Trigonal HfZrRuN3 from first principles

HfZrRuN3 was derived from HfZrNbN3 (P3m1; itself made from ZrN by substitution) by rearranging the Nb and Hf atoms into a pattern of space group P-3m1, then replacing Nb by Ru.

Method
PBE: plane-wave DFT (GPAW), gave the structure
MACE-MPA-0: machine-learned potential, relaxed for itself
LAK: meta-GGA DFT (VASP), at the PBE geometry

Computing times, on virtual CPUs of a shared server
Method | k-points | One run
PBE (GPAW) | 11×11×2 | 3.2 min on 8 CPUs
LAK (VASP) | 11×11×2 | not given
MACE-MPA-0 | n/a | under 1 s on 1 CPU
One run is the wall time to compute the 12-atom cell from scratch, at fixed geometry with those k-points, plus any analysis of its bands, orbitals and charges, which differs between methods.

The density of states is a broadened average over interpolated bands, and can be 20% or more from the value at the Fermi level itself.

Structure
The crystal is trigonal (P-3m1). Its primitive cell in fractional coordinates:
a, b, c = 3.257, 3.257, 14.608 Å; α, β, γ = 90°, 90°, 120°
N 0 0 0.0079
N 0 0 0.4752
N 0.6667 0.3333 0.3302
N 0.6667 0.3333 0.8302
N 0.3333 0.6667 0.1852
N 0.3333 0.6667 0.6526
Zr 0.6667 0.3333 0.1033
Zr 0.6667 0.3333 0.5571
Ru 0.3333 0.6667 0.4148
Ru 0 0 0.2457
Hf 0.3333 0.6667 0.9166
Hf 0 0 0.7438

Properties
Formation energy (eV/atom): PBE gives −0.962, MACE-MPA-0 gives −0.985
Volume per atom (Å³): PBE gives 11.18, MACE-MPA-0 gives 11.42
Density of states within 0.4 eV of E_F (states/eV per atom): PBE gives 0.22, LAK gives 0.15

It has no band gap in PBE, and the states at the Fermi level are mainly Hf d and Ru d.

Stability
At 0 K, MACE-MPA-0 finds it unstable against strain.